Relaxed structures: Fe3CoNi8

Biaxial strain was applied to Fe3CoNi8 in the (001) plane. Positive strain is tensile. The atoms and the rest of the lattice relaxed, so that the only stress is the imposed one.

Fe3CoNi8 (Cmmm), spin-polarized, relaxed in HSE06 (our DFT code):
{"group": "Cmmm", "cell": {"a": 5.037, "b": 15.11, "c": 3.534}, "sites": [["Co", "2b", 0, 0.5, 0], ["Fe", "2a", 0, 0, 0], ["Fe", "4i", 0, 0.3341, 0], ["Ni", "4f", 0.25, 0.25, 0.5], ["Ni", "4i", 0, 0.1669, 0], ["Ni", "8q", 0.2468, 0.0847, 0.5]]}

Fe3CoNi8 (Cmmm), +0.5% biaxial strain in the (001) plane, spin-polarized, relaxed in PBEsol (VASP):
{"group": "Cmmm", "cell": {"a": 4.938, "b": 14.803, "c": 3.492}, "sites": [["Co", "2b", 0, 0.5, 0], ["Fe", "2a", 0, 0, 0], ["Fe", "4i", 0, 0.3344, 0], ["Ni", "4f", 0.25, 0.25, 0.5], ["Ni", "4i", 0, 0.1672, 0], ["Ni", "8q", 0.2499, 0.0833, 0.5]]}

Fe3CoNi8 (Cmmm), +0.5% biaxial strain in the (001) plane, spin-polarized, relaxed in HSE06 (our DFT code):
{"group": "Cmmm", "cell": {"a": 5.063, "b": 15.186, "c": 3.515}, "sites": [["Co", "2b", 0, 0.5, 0], ["Fe", "2a", 0, 0, 0], ["Fe", "4i", 0, 0.3341, 0], ["Ni", "4f", 0.25, 0.25, 0.5], ["Ni", "4i", 0, 0.167, 0], ["Ni", "8q", 0.2467, 0.0847, 0.5]]}

Fe3CoNi8 (Cmmm), +1% biaxial strain in the (001) plane, spin-polarized, relaxed in PBEsol (VASP):
{"group": "Cmmm", "cell": {"a": 4.962, "b": 14.876, "c": 3.473}, "sites": [["Co", "2b", 0, 0.5, 0], ["Fe", "2a", 0, 0, 0], ["Fe", "4i", 0, 0.3344, 0], ["Ni", "4f", 0.25, 0.25, 0.5], ["Ni", "4i", 0, 0.1672, 0], ["Ni", "8q", 0.2499, 0.0833, 0.5]]}

Fe3CoNi8 (Cmmm), +1% biaxial strain in the (001) plane, spin-polarized, relaxed in HSE06 (our DFT code):
{"group": "Cmmm", "cell": {"a": 5.088, "b": 15.262, "c": 3.497}, "sites": [["Co", "2b", 0, 0.5, 0], ["Fe", "2a", 0, 0, 0], ["Fe", "4i", 0, 0.3341, 0], ["Ni", "4f", 0.25, 0.25, 0.5], ["Ni", "4i", 0, 0.1671, 0], ["Ni", "8q", 0.2466, 0.0848, 0.5]]}

Fe3CoNi8 (Cmmm), +1.5% biaxial strain in the (001) plane, spin-polarized, relaxed in PBEsol (VASP):
{"group": "Cmmm", "cell": {"a": 4.987, "b": 14.95, "c": 3.453}, "sites": [["Co", "2b", 0, 0.5, 0], ["Fe", "2a", 0, 0, 0], ["Fe", "4i", 0, 0.3344, 0], ["Ni", "4f", 0.25, 0.25, 0.5], ["Ni", "4i", 0, 0.1671, 0], ["Ni", "8q", 0.2499, 0.0833, 0.5]]}

Fe3CoNi8 (Cmmm), +1.5% biaxial strain in the (001) plane, spin-polarized, relaxed in HSE06 (our DFT code):
{"group": "Cmmm", "cell": {"a": 5.113, "b": 15.337, "c": 3.479}, "sites": [["Co", "2b", 0, 0.5, 0], ["Fe", "2a", 0, 0, 0], ["Fe", "4i", 0, 0.3341, 0], ["Ni", "4f", 0.25, 0.25, 0.5], ["Ni", "4i", 0, 0.1672, 0], ["Ni", "8q", 0.2465, 0.0848, 0.5]]}

Fe3CoNi8 (Cmmm), +1.5% biaxial strain in the (001) plane, other dimensions held, spin-polarized, relaxed in PBEsol (VASP):
{"group": "Cmmm", "cell": {"a": 4.987, "b": 14.95, "c": 3.512}, "sites": [["Co", "2b", 0, 0.5, 0], ["Fe", "2a", 0, 0, 0], ["Fe", "4i", 0, 0.3344, 0], ["Ni", "4f", 0.25, 0.25, 0.5], ["Ni", "4i", 0, 0.1672, 0], ["Ni", "8q", 0.2498, 0.0833, 0.5]]}

Fe3CoNi8 (Cmmm), +1.5% biaxial strain in the (001) plane, other dimensions held, spin-polarized, relaxed in HSE06 (our DFT code):
{"group": "Cmmm", "cell": {"a": 5.113, "b": 15.337, "c": 3.534}, "sites": [["Co", "2b", 0, 0.5, 0], ["Fe", "2a", 0, 0, 0], ["Fe", "4i", 0, 0.334, 0], ["Ni", "4f", 0.25, 0.25, 0.5], ["Ni", "4i", 0, 0.1669, 0], ["Ni", "8q", 0.2465, 0.0848, 0.5]]}
